Relaxed structures: FePt5

In FePt5, one Pt atom in 40 (site 2 of 3) was replaced by Al, Co or Ni. All runs used one cell of 48 atoms, in which the atoms and the lattice relaxed.

Al substituting for Pt (site 2 of 3) in FePt5 (C2/m), 1 in 40, spin-polarized, relaxed in r2SCAN:
48
Lattice="-1.3163 -5.5228 5.3806 1.3163 -5.5228 -5.3806 12.0215 0 -0.0218" pbc="T T T"
Fe 1.325 -5.523 -5.372
Pt 5.118 -5.523 -4.472
Pt 8.821 -5.523 -3.651
Pt 2.826 -6.905 -3.611
Pt 2.826 -4.14 -3.611
Pt 12.673 -8.282 -2.71
Pt 6.651 -6.905 -2.705
Pt 0.662 -5.523 -2.685
Pt 6.651 -4.141 -2.705
Pt 12.673 -2.764 -2.71
Pt 4.534 -8.293 -1.752
Pt 10.527 -6.903 -1.767
Pt 10.527 -4.143 -1.767
Pt 4.534 -2.753 -1.752
Pt 4.547 -5.523 -1.551
Pt 2.189 -9.661 -0.88
Pt 8.197 -8.298 -0.918
Pt 2.206 -6.898 -0.889
Pt 8.206 -5.523 -0.917
Pt 2.206 -4.148 -0.889
Pt 8.197 -2.748 -0.918
Pt 2.189 -1.385 -0.88
Fe 6.004 -9.739 -0.017
Fe 0.001 -8.293 0.006
Fe 6.082 -6.999 -0.026
Fe 0.007 -5.523 -0.002
Fe 6.082 -4.047 -0.026
Fe 0.001 -2.753 0.006
Fe 6.004 -1.306 -0.017
Pt 9.834 -9.669 0.865
Pt 3.818 -8.246 0.87
Pt 9.84 -6.904 0.867
Al 3.641 -5.523 0.946
Pt 9.84 -4.142 0.867
Pt 3.818 -2.8 0.87
Pt 9.834 -1.376 0.865
Pt 7.503 -8.293 1.731
Pt 1.507 -6.898 1.749
Pt 7.513 -5.523 1.707
Pt 1.507 -4.148 1.749
Pt 7.503 -2.752 1.731
Pt 5.33 -6.873 2.588
Pt 5.33 -4.173 2.588
Pt -0.652 -5.523 2.691
Pt 9.212 -6.901 3.61
Pt 3.184 -5.523 3.603
Pt 9.212 -4.145 3.61
Pt 6.867 -5.523 4.441

Al substituting for Pt (site 2 of 3) in FePt5 (C2/m), 1 in 40, spin-polarized, relaxed in PBEsol:
48
Lattice="-1.2974 -5.4817 5.3415 1.2974 -5.4817 -5.3415 11.9277 0 -0.0024" pbc="T T T"
Fe 1.306 -5.482 -5.334
Pt 5.082 -5.482 -4.441
Pt 2.806 -6.855 -3.584
Pt 8.747 -5.482 -3.614
Pt 2.806 -4.109 -3.584
Pt 6.596 -6.854 -2.677
Pt 0.651 -5.482 -2.668
Pt 6.596 -4.109 -2.677
Pt 12.569 -2.742 -2.674
Pt 4.48 -8.227 -1.741
Pt 10.429 -6.851 -1.742
Pt 10.429 -4.112 -1.742
Pt 4.48 -2.736 -1.741
Pt 4.481 -5.482 -1.586
Pt 2.169 -9.589 -0.872
Pt 8.127 -8.23 -0.892
Pt 2.176 -6.846 -0.877
Pt 8.135 -5.482 -0.894
Pt 2.176 -4.117 -0.877
Pt 8.127 -2.733 -0.892
Pt 2.169 -1.374 -0.872
Fe 5.958 -9.613 -0.004
Fe 0.002 -8.222 0.006
Fe 6.019 -6.908 -0.013
Fe 0.006 -5.482 0
Fe 6.019 -4.055 -0.013
Fe 0.002 -2.741 0.006
Fe 5.958 -1.35 -0.004
Pt 9.761 -9.597 0.875
Pt 3.796 -8.183 0.867
Pt 9.768 -6.852 0.875
Al 3.66 -5.482 0.929
Pt 9.768 -4.112 0.875
Pt 3.796 -2.781 0.867
Pt 9.761 -1.366 0.875
Pt 7.46 -8.227 1.737
Pt 1.512 -6.844 1.744
Pt 7.474 -5.482 1.722
Pt 1.512 -4.12 1.744
Pt 7.46 -2.737 1.737
Pt 5.299 -6.826 2.594
Pt 5.299 -4.137 2.594
Pt -0.643 -5.482 2.672
Pt 11.272 -2.74 2.668
Pt 9.135 -6.851 3.601
Pt 3.168 -5.482 3.592
Pt 9.135 -4.113 3.601
Pt 6.813 -5.482 4.432

Co substituting for Pt (site 2 of 3) in FePt5 (C2/m), 1 in 40, spin-polarized, relaxed in r2SCAN (doubtful: the cells may be in different spin or electronic states, so their differences needn't come from the stated change):
48
Lattice="-1.3129 -5.5131 5.3815 1.3129 -5.5131 -5.3815 12.0108 0 -0.0168" pbc="T T T"
Fe 1.321 -5.513 -5.374
Pt 5.126 -5.513 -4.49
Pt 2.82 -6.893 -3.62
Pt 8.809 -5.513 -3.648
Pt 2.82 -4.134 -3.62
Pt 0.659 -8.269 -2.69
Pt 6.647 -6.895 -2.704
Pt 0.664 -5.513 -2.68
Pt 6.647 -4.132 -2.704
Pt 0.659 -2.758 -2.69
Pt 4.523 -8.276 -1.754
Pt 10.517 -6.891 -1.763
Pt 10.517 -4.135 -1.763
Pt 4.523 -2.75 -1.754
Pt 4.532 -5.513 -1.629
Pt 2.188 -9.641 -0.882
Pt 8.187 -8.278 -0.909
Pt 2.213 -6.878 -0.875
Pt 8.189 -5.513 -0.907
Pt 2.213 -4.148 -0.875
Pt 8.187 -2.749 -0.909
Pt 2.188 -1.385 -0.882
Fe 6.002 -9.691 -0.015
Fe 0.003 -8.265 0.005
Fe 6.033 -6.944 -0.011
Fe 0.009 -5.513 0.001
Fe 6.033 -4.082 -0.011
Fe 0.003 -2.761 0.005
Fe 6.002 -1.336 -0.015
Pt 9.826 -9.651 0.872
Pt 3.819 -8.233 0.874
Pt 9.828 -6.89 0.873
Co 3.674 -5.513 0.927
Pt 9.828 -4.136 0.873
Pt 3.819 -2.793 0.874
Pt 9.826 -1.376 0.872
Pt 7.494 -8.272 1.735
Pt 1.516 -6.886 1.746
Pt 7.499 -5.513 1.721
Pt 1.516 -4.14 1.746
Pt 7.494 -2.754 1.735
Pt 5.324 -6.864 2.614
Pt 5.324 -4.162 2.614
Pt -0.645 -5.513 2.69
Pt 9.208 -6.89 3.618
Pt 3.186 -5.513 3.606
Pt 9.208 -4.136 3.618
Pt 6.863 -5.513 4.454

Co substituting for Pt (site 2 of 3) in FePt5 (C2/m), 1 in 40, spin-polarized, relaxed in PBEsol (doubtful: the cells may be in different spin or electronic states, so their differences needn't come from the stated change):
48
Lattice="-1.2949 -5.4719 5.3362 1.2949 -5.4719 -5.3362 11.9115 0 -0.0008" pbc="T T T"
Fe 1.303 -5.472 -5.328
Pt 5.085 -5.472 -4.453
Pt 2.804 -6.841 -3.584
Pt 8.739 -5.472 -3.606
Pt 2.804 -4.103 -3.584
Pt 6.588 -6.843 -2.675
Pt 0.654 -5.472 -2.661
Pt 6.588 -4.101 -2.675
Pt 0.657 -2.736 -2.669
Pt 4.471 -8.211 -1.736
Pt 10.417 -6.84 -1.74
Pt 10.417 -4.104 -1.74
Pt 4.471 -2.733 -1.736
Pt 4.469 -5.472 -1.63
Pt 2.166 -9.571 -0.873
Pt 8.109 -8.214 -0.89
Pt 2.185 -6.823 -0.859
Pt 8.112 -5.472 -0.887
Pt 2.185 -4.121 -0.859
Pt 8.109 -2.73 -0.89
Pt 2.166 -1.373 -0.873
Fe 5.951 -9.59 -0.004
Fe 0.004 -8.205 0.004
Fe 5.966 -6.857 0.005
Fe 0.004 -5.472 0
Fe 5.966 -4.087 0.005
Fe 0.004 -2.739 0.004
Fe 5.951 -1.354 -0.004
Pt 9.749 -9.577 0.877
Pt 3.792 -8.169 0.871
Pt 9.753 -6.839 0.876
Co 3.672 -5.472 0.918
Pt 9.753 -4.104 0.876
Pt 3.792 -2.775 0.871
Pt 9.749 -1.367 0.877
Pt 7.444 -8.208 1.735
Pt 1.525 -6.828 1.735
Pt 7.458 -5.472 1.729
Pt 1.525 -4.116 1.735
Pt 7.444 -2.736 1.735
Pt 5.285 -6.814 2.605
Pt 5.285 -4.13 2.605
Pt -0.636 -5.472 2.667
Pt -0.637 -2.736 2.668
Pt 9.128 -6.84 3.598
Pt 3.164 -5.472 3.575
Pt 9.128 -4.104 3.598
Pt 6.806 -5.472 4.434

Ni substituting for Pt (site 2 of 3) in FePt5 (C2/m), 1 in 40, spin-polarized, relaxed in r2SCAN (doubtful):
48
Lattice="-1.3134 -5.5148 5.3799 1.3134 -5.5148 -5.3799 11.9952 0 -0.0217" pbc="T T T"
Fe 1.321 -5.515 -5.375
Pt 5.122 -5.515 -4.498
Pt 2.82 -6.895 -3.623
Pt 8.795 -5.515 -3.65
Pt 2.82 -4.134 -3.623
Pt 0.663 -8.271 -2.687
Pt 6.637 -6.896 -2.705
Pt 0.666 -5.515 -2.681
Pt 6.637 -4.134 -2.705
Pt 0.663 -2.759 -2.687
Pt 4.512 -8.277 -1.755
Pt 10.505 -6.895 -1.767
Pt 10.505 -4.135 -1.767
Pt 4.512 -2.752 -1.755
Pt 4.514 -5.515 -1.649
Pt 2.191 -9.644 -0.887
Pt 8.169 -8.278 -0.911
Pt 2.207 -6.878 -0.875
Pt 8.176 -5.515 -0.908
Pt 2.207 -4.152 -0.875
Pt 8.169 -2.752 -0.911
Pt 2.191 -1.385 -0.887
Fe 5.988 -9.68 -0.017
Fe 0.005 -8.275 0.006
Fe 5.997 -6.918 -0.002
Fe 0.008 -5.515 0
Fe 5.997 -4.112 -0.002
Fe 0.005 -2.755 0.006
Fe 5.988 -1.349 -0.017
Pt 9.813 -9.654 0.869
Pt 3.811 -8.233 0.875
Pt 9.814 -6.896 0.869
Ni 3.786 -5.515 0.902
Pt 9.814 -4.133 0.869
Pt 3.811 -2.797 0.875
Pt 9.813 -1.376 0.869
Pt 7.48 -8.274 1.73
Pt 1.511 -6.882 1.742
Pt 7.488 -5.515 1.724
Pt 1.511 -4.147 1.742
Pt 7.48 -2.755 1.73
Pt 5.318 -6.871 2.626
Pt 5.318 -4.158 2.626
Pt -0.649 -5.515 2.688
Pt 9.192 -6.893 3.614
Pt 3.188 -5.515 3.585
Pt 9.192 -4.137 3.614
Pt 6.852 -5.515 4.459

Ni substituting for Pt (site 2 of 3) in FePt5 (C2/m), 1 in 40, spin-polarized, relaxed in PBEsol (doubtful):
48
Lattice="-1.2953 -5.4734 5.3389 1.2953 -5.4734 -5.3389 11.9009 0 -0.0042" pbc="T T T"
Fe 1.303 -5.473 -5.335
Pt 5.083 -5.473 -4.462
Pt 2.801 -6.845 -3.593
Pt 8.73 -5.473 -3.607
Pt 2.801 -4.102 -3.593
Pt 6.584 -6.845 -2.676
Pt 0.657 -5.473 -2.664
Pt 6.584 -4.102 -2.676
Pt 0.655 -2.737 -2.669
Pt 4.463 -8.213 -1.738
Pt 10.41 -6.843 -1.744
Pt 4.458 -5.473 -1.665
Pt 10.41 -4.104 -1.744
Pt 4.463 -2.734 -1.738
Pt 2.167 -9.572 -0.878
Pt 8.098 -8.213 -0.887
Pt 2.18 -6.827 -0.865
Pt 8.107 -5.473 -0.886
Pt 2.18 -4.12 -0.865
Pt 8.098 -2.734 -0.887
Pt 2.167 -1.374 -0.878
Fe 5.942 -9.584 -0.003
Fe 0.008 -8.207 0.005
Fe 5.934 -6.831 0.012
Fe 0.008 -5.473 0
Fe 5.934 -4.116 0.012
Fe 0.008 -2.74 0.005
Fe 5.942 -1.363 -0.003
Pt 9.741 -9.581 0.875
Pt 3.788 -8.169 0.873
Pt 9.743 -6.845 0.875
Ni 3.768 -5.473 0.893
Pt 9.743 -4.102 0.875
Pt 3.788 -2.777 0.873
Pt 9.741 -1.366 0.875
Pt 7.435 -8.209 1.734
Pt 1.519 -6.827 1.734
Pt 7.445 -5.473 1.731
Pt 1.519 -4.12 1.734
Pt 7.435 -2.738 1.734
Pt 5.281 -6.821 2.623
Pt 5.281 -4.126 2.623
Pt -0.639 -5.473 2.665
Pt -0.64 -2.736 2.67
Pt 9.115 -6.841 3.599
Pt 3.163 -5.473 3.574
Pt 9.115 -4.105 3.599
Pt 6.798 -5.473 4.443
